Relaxed structures: Si2CN4

In Si2CN4, one Si atom in 8 was replaced by V, Cr or Fe. All runs used one cell of 28 atoms, in which the atoms and the lattice relaxed.

Si2CN4 (Pc), relaxed in HSE06 (VASP):
{"group": "Pc", "cell": {"a": 7.36, "b": 5.481, "c": 4.854, "beta": 109.23}, "sites": [["C", "2a", 0, 0.25, 0.547], ["N", "2a", 0.1706, 0.2838, 0.6373], ["N", "2a", 0.4585, 0.3767, 0.3858], ["N", "2a", 0.5415, 0.1233, 0.9272], ["N", "2a", 0.8294, 0.2162, 0.4663], ["Si", "2a", 0.4054, 0.3478, 0.7039], ["Si", "2a", 0.5946, 0.1522, 0.2984]]}

Si2CN4 (started in Pc), relaxed in PBEsol (Quantum ESPRESSO) (doubtful: it relaxed to a cell whose proportions differ from the given one's by over 8%):
{"group": "Aea2", "cell": {"a": 5.5, "b": 13.971, "c": 4.865}, "sites": [["C", "4a", 0, 0, 0.5477], ["N", "8b", 0.0347, 0.4145, 0.0529], ["N", "8b", 0.1264, 0.2709, 0.6555], ["Si", "8b", 0.0978, 0.2974, 0.0007]]}

V substituting for Si in Si2CN4 (Pc), 1 in 8, spin-polarized, relaxed in HSE06 (VASP):
28
Lattice="-5.4924 -0.185 -4.8821 5.5181 0.2779 -4.9112 -0.2876 -6.9435 -2.3819" pbc="T T T"
C -0.251 -6.824 -11.982
Si -0.667 -2.679 -9.774
N -0.373 -1.015 -9.551
C -3.023 -6.95 -9.473
N 0.609 -3.611 -9.077
N -2.152 -3.129 -8.978
V 0.407 -4.13 -7.315
Si -2.381 -2.802 -7.294
Si 3.156 -2.621 -7.305
N -5.362 -5.966 -7.083
N 0.118 -5.923 -7.13
N -2.877 -1.202 -7.051
N 2.691 -1.015 -7.069
C 2.759 0.182 -7.15
N -3.546 -3.859 -6.57
N 4.692 -2.913 -6.566
N 1.991 -3.597 -6.508
N -0.895 -3.107 -6.48
Si -3.381 -4.22 -4.888
Si 2.147 -3.962 -4.837
Si -0.713 -2.833 -4.802
N -2.982 -5.842 -4.651
N 2.61 -5.571 -4.581
C -0.044 -0.091 -4.636
N -0.5 -1.192 -4.483
N 0.595 -3.717 -4.092
N -2.195 -3.288 -4.061
Si 0.434 -4.116 -2.412

V substituting for Si in Si2CN4 (Pc), 1 in 8, spin-polarized, relaxed in PBEsol (Quantum ESPRESSO) (doubtful: it relaxed to a cell whose proportions differ from the given one's by over 8%):
28
Lattice="-5.5099 -0.0653 -4.8882 5.537 0.2636 -4.9265 -0.2007 -6.9676 -2.3124" pbc="T T T"
C -0.158 -6.754 -11.923
Si -0.618 -2.603 -9.751
N -0.318 -0.942 -9.502
C -2.956 -6.87 -9.436
N 0.66 -3.555 -9.068
N -2.109 -3.047 -8.958
V 0.429 -4.059 -7.305
Si -2.339 -2.713 -7.268
Si 3.22 -2.6 -7.281
C 2.78 0.223 -7.167
N -5.334 -5.861 -7.065
N 0.078 -5.836 -7.122
N -2.831 -1.109 -7.018
N 2.804 -0.979 -7.022
N -3.506 -3.778 -6.548
N 2.032 -3.57 -6.496
N -0.847 -3.021 -6.453
N 4.757 -2.935 -6.548
Si -3.348 -4.167 -4.866
Si 2.187 -3.977 -4.827
Si -0.656 -2.791 -4.762
N -2.984 -5.804 -4.648
N 2.627 -5.599 -4.605
C -0.056 -0.019 -4.627
N -0.392 -1.161 -4.397
N 0.638 -3.72 -4.07
N -2.152 -3.243 -4.031
Si 0.48 -4.13 -2.387

V substituting for Si in Si2CN4 (Pc), 1 in 8, spin-polarized, relaxed in r2SCAN (VASP):
28
Lattice="-5.4698 -0.2986 -4.8762 5.4989 0.3461 -4.9054 -0.4021 -6.9207 -2.4112" pbc="T T T"
C -0.364 -6.841 -12
Si -0.722 -2.704 -9.788
N -0.436 -1.036 -9.557
C -3.132 -7.009 -9.474
N -2.87 -5.829 -9.423
N 0.555 -3.64 -9.1
N -2.205 -3.17 -8.998
V 0.361 -4.158 -7.324
Si -2.44 -2.854 -7.313
Si 3.074 -2.584 -7.325
N -5.39 -6.071 -7.082
N 0.098 -5.959 -7.098
N -2.993 -1.269 -7.054
N 2.537 -0.998 -7.075
C 2.745 0.19 -7.129
N -3.573 -3.951 -6.592
N 4.622 -2.823 -6.589
N 1.951 -3.604 -6.526
N -0.943 -3.108 -6.502
Si -3.405 -4.283 -4.904
Si 2.1 -3.934 -4.849
Si -0.773 -2.831 -4.824
N -2.951 -5.889 -4.625
C -0.046 -0.115 -4.618
N -0.6 -1.181 -4.5
N 0.54 -3.708 -4.114
N -2.25 -3.307 -4.087
Si 0.383 -4.106 -2.433

Cr substituting for Si in Si2CN4 (Pc), 1 in 8, spin-polarized, relaxed in HSE06 (VASP):
28
Lattice="-5.4919 -0.2362 -4.8765 5.5036 0.2717 -4.8859 -0.3205 -6.9314 -2.4147" pbc="T T T"
C -0.327 -6.857 -11.985
Si -0.709 -2.715 -9.764
N -0.453 -1.046 -9.552
C -3.05 -7.001 -9.463
N 0.576 -3.613 -9.05
N -2.195 -3.175 -8.986
Cr 0.392 -4.184 -7.31
Si -2.407 -2.864 -7.303
Si 3.116 -2.647 -7.313
N -5.388 -6.006 -7.081
N 0.193 -5.946 -7.053
N 2.621 -1.048 -7.079
C 2.723 0.149 -7.111
N -2.882 -1.264 -7.027
N -3.574 -3.909 -6.572
N 4.653 -2.907 -6.56
N 1.966 -3.647 -6.521
N -0.899 -3.163 -6.514
Si -3.407 -4.238 -4.886
Si 2.117 -3.971 -4.843
Si -0.722 -2.845 -4.838
N -3.005 -5.857 -4.62
N 2.596 -5.572 -4.552
N -0.51 -1.191 -4.558
C -0.001 -0.107 -4.623
N 0.572 -3.715 -4.1
N -2.206 -3.292 -4.096
Si 0.408 -4.11 -2.422

Cr substituting for Si in Si2CN4 (Pc), 1 in 8, spin-polarized, relaxed in PBEsol (Quantum ESPRESSO) (doubtful: it relaxed to a cell whose proportions differ from the given one's by over 8%):
28
Lattice="-5.5121 -0.1909 -4.8863 5.5199 0.2777 -4.8948 -0.2953 -6.9638 -2.3833" pbc="T T T"
C -0.307 -6.839 -11.964
Si -0.7 -2.68 -9.762
N -0.455 -1.006 -9.538
C -3.038 -6.99 -9.449
N 0.592 -3.578 -9.05
N -2.191 -3.145 -8.987
Cr 0.401 -4.166 -7.314
Si -2.399 -2.836 -7.297
Si 3.143 -2.64 -7.308
N -5.389 -5.983 -7.073
N 0.15 -5.916 -7.093
N 2.66 -1.034 -7.06
C 2.726 0.174 -7.118
N -2.872 -1.231 -7.008
N -3.566 -3.893 -6.57
N 4.685 -2.911 -6.556
N 1.983 -3.646 -6.524
N -0.881 -3.134 -6.512
Si -3.407 -4.23 -4.878
Si 2.135 -3.986 -4.842
Si -0.702 -2.84 -4.826
N -3.031 -5.859 -4.609
N 2.605 -5.595 -4.562
C -0.015 -0.075 -4.637
N -0.474 -1.188 -4.512
N 0.587 -3.732 -4.092
N -2.195 -3.288 -4.088
Si 0.426 -4.13 -2.409

Cr substituting for Si in Si2CN4 (Pc), 1 in 8, spin-polarized, relaxed in r2SCAN (VASP):
28
Lattice="-5.4747 -0.308 -4.8733 5.4859 0.3477 -4.8818 -0.4143 -6.8996 -2.4099" pbc="T T T"
C -0.424 -6.815 -11.97
Si -0.76 -2.689 -9.764
N -0.511 -1.018 -9.534
C -3.138 -7.003 -9.432
N -2.884 -5.822 -9.389
N 0.525 -3.598 -9.065
Cr 0.353 -4.179 -7.313
Si -2.458 -2.872 -7.304
Si 3.045 -2.584 -7.316
N -5.414 -6.058 -7.071
N 2.489 -1.002 -7.062
C 2.706 0.185 -7.098
N 0.188 -5.959 -7.015
N -2.977 -1.285 -6.998
N -3.598 -3.954 -6.582
N 4.591 -2.8 -6.568
N 1.936 -3.627 -6.525
N -0.943 -3.135 -6.518
Si -3.429 -4.269 -4.892
Si 2.077 -3.925 -4.842
Si -0.773 -2.822 -4.842
N -2.982 -5.875 -4.6
C 0.001 -0.111 -4.606
N -0.588 -1.162 -4.542
N 0.523 -3.692 -4.107
N -2.255 -3.288 -4.105
N 3.23 -2.856 -4.116
Si 0.363 -4.088 -2.428

Fe substituting for Si in Si2CN4 (Pc), 1 in 8, spin-polarized, relaxed in HSE06 (VASP):
28
Lattice="-5.5521 -0.0791 -4.921 5.5531 0.3594 -4.9376 -0.2817 -6.8568 -2.2663" pbc="T T T"
C -0.304 -6.507 -11.946
Si -0.692 -2.445 -9.77
N -0.454 -0.767 -9.533
C -3.046 -6.714 -9.358
N 0.592 -3.357 -9.124
N -2.177 -2.908 -8.958
Fe 0.45 -3.957 -7.338
Si -2.377 -2.657 -7.255
Si 3.178 -2.496 -7.268
N 0.125 -5.862 -7.238
C 2.719 0.303 -7.227
N 2.68 -0.888 -7.056
N -2.847 -1.051 -6.949
N -3.58 -3.691 -6.565
N 2.058 -3.491 -6.461
N 4.732 -2.728 -6.544
N -0.918 -2.995 -6.434
Si -3.456 -4.078 -4.88
Si 2.176 -3.816 -4.803
Si -0.743 -2.814 -4.775
N -3.083 -5.721 -4.688
C -0.031 -0.077 -4.665
N 2.589 -5.439 -4.525
N -0.488 -1.149 -4.305
N 0.612 -3.574 -4.042
N -2.215 -3.225 -4.015
Si 0.446 -4.002 -2.354
N 0.124 -5.664 -2.204

Fe substituting for Si in Si2CN4 (Pc), 1 in 8, spin-polarized, relaxed in PBEsol (Quantum ESPRESSO) (doubtful: it relaxed to a cell whose proportions differ from the given one's by over 8%):
28
Lattice="-5.4838 -0.249 -4.9023 5.535 0.2853 -4.9578 -0.3248 -6.9581 -2.437" pbc="T T T"
C -0.272 -6.894 -12.116
Si -0.648 -2.746 -9.851
N -0.405 -1.063 -9.654
C -3.03 -7.043 -9.573
N 0.646 -3.642 -9.175
N -2.131 -3.214 -9.044
Fe 0.427 -4.163 -7.387
Si -2.348 -2.903 -7.35
Si 3.156 -2.651 -7.389
N -0.021 -5.905 -7.306
N -5.355 -6.051 -7.15
C 2.779 0.147 -7.189
N -2.829 -1.291 -7.094
N 2.653 -1.056 -7.145
N -3.524 -3.95 -6.621
N 1.985 -3.624 -6.573
N 4.692 -2.928 -6.632
N -0.857 -3.156 -6.515
Si -3.377 -4.275 -4.921
Si 2.136 -3.962 -4.885
Si -0.712 -2.851 -4.843
N -2.955 -5.895 -4.66
N 2.572 -5.589 -4.66
C -0.142 -0.064 -4.718
N -0.548 -1.191 -4.503
N 0.604 -3.698 -4.11
N -2.19 -3.328 -4.098
Si 0.435 -4.131 -2.433

Fe substituting for Si in Si2CN4 (Pc), 1 in 8, spin-polarized, relaxed in r2SCAN (VASP):
28
Lattice="-5.4634 -0.2657 -4.8947 5.495 0.3885 -4.9326 -0.4058 -6.8835 -2.3686" pbc="T T T"
C -0.38 -6.72 -12.017
Si -0.712 -2.62 -9.796
N -0.474 -0.938 -9.587
C -3.109 -6.925 -9.462
N 0.568 -3.529 -9.137
N -2.192 -3.095 -8.994
Fe 0.384 -4.091 -7.338
Si -2.405 -2.819 -7.3
Si 3.069 -2.521 -7.337
N -0.001 -5.878 -7.225
C 2.726 0.239 -7.17
N -5.378 -6.003 -7.107
N 2.509 -0.947 -7.075
N -2.937 -1.226 -7.013
N -3.556 -3.901 -6.592
N 4.61 -2.763 -6.588
N 1.962 -3.552 -6.523
N -0.914 -3.048 -6.478
Si -3.412 -4.235 -4.898
Si 2.097 -3.865 -4.839
Si -0.766 -2.798 -4.807
C -0.102 -0.071 -4.657
N -2.957 -5.85 -4.645
N 2.587 -5.474 -4.587
N -0.59 -1.15 -4.397
N 0.55 -3.65 -4.087
N -2.238 -3.282 -4.071
Si 0.39 -4.071 -2.409
